Trigonal Pd2Fe7 from first principles

Pd2Fe7 was modelled from Co2Ni7 (P-31m) by replacing Ni by Fe, then replacing Co by Pd.

Structure relaxed by r2SCAN in our DFT code. Relaxed separately: the hybrid HSEsol (our DFT code), PBEsol (our DFT code) and the machine-learned potential PET-OMat-S.

Computing times, on virtual CPUs of a shared AMD EPYC server
Method | k-points | One run
r2SCAN (our DFT code) | 9×9×6 | 2 min on 1 CPU
PBEsol (our DFT code) | 9×9×6 | 71 s on 1 CPU
r2SCAN+SOC (VASP) | 9×9×6 | not given
TM (VASP) | 9×9×6 | not given
LAK (VASP) | 9×9×6 | not given
HSEsol (our DFT code) | 9×9×6 | 55 s on 16 CPUs
PET-OMat-S | n/a | under 1 s on 1 CPU
PBEsol+DMFT (w2dynamics) | 10×10×6 | not given
One run is the wall time to compute the 9-atom cell from scratch, at fixed geometry with those k-points, plus any analysis of its bands, orbitals and charges, which differs between methods. DMFT's k-points and times are for primitive cells, which can have fewer atoms, and one run covers its bands and all the iterations of its loop.

A machine-learned potential finds that this structure, once disturbed, distorts and gains at least 59 meV per atom. r2SCAN tends to overstate a metal's moments. HSEsol tends to make a metal's bands too wide and its moments too large, so a GGA is often nearer to measurement. HSEsol is HSE06's screened hybrid on PBEsol in place of PBE. The density of states is a broadened average over interpolated bands, and can be 20% or more from the value at the Fermi level itself. Bulk Pd2Fe7 was computed with parallel spins. At its relaxed geometry under PBEsol, the lower of two antiparallel starts ends about 25 meV per magnetic atom higher, and no other order was tried.

Property | r2SCAN | HSEsol | PBEsol | PET-OMat-S
Formation energy (eV/atom) | 0.018 | n/a | 0.131 | 0.096
Spin moment per atom (μB) | 2.36 | 2.46 | 2.14 | n/a
Volume per atom (Å³) | 12.96 | 12.91 | 12.31 | 12.84
Density of states at E_F (states/eV per atom) | 0.52 | 0.32 | 0.99 | n/a
Highest phonon at Γ (cm⁻¹) | 290 | n/a | 291 | 259

It has no band gap in r2SCAN, and the states at the Fermi level are mainly Fe d. It has none in HSEsol either. Local-orbital PBEsol in the program CP2K has no result, as it didn't converge within the allowed steps. Dynamical mean-field theory (PBEsol+DMFT in w2dynamics; U = 6.6 eV and J = 0.82 eV on Fe d; U = 5.1 eV and J = 0.7 eV on Pd d) describes the paramagnet at 600 K. Such results depend on U and J. The paramagnet is a metal whose carriers scatter off the localised d electrons of Fe, so no mass enhancement is given. It has unscreened d moments of up to 2.5 μB.

At 0 K, r2SCAN finds no imaginary vibration at the zone centre, though PBEsol finds it unstable, with imaginary vibration at the zone centre (down to 27i cm⁻¹).

The crystal is trigonal, P-31m (No. 162), with a = 4.666 Å, c = 6.185 Å. Its sites are Pd 2c (1/3, 2/3, 0); Fe 1a (0, 0, 0), 6k (0, 0.3299, 0.340).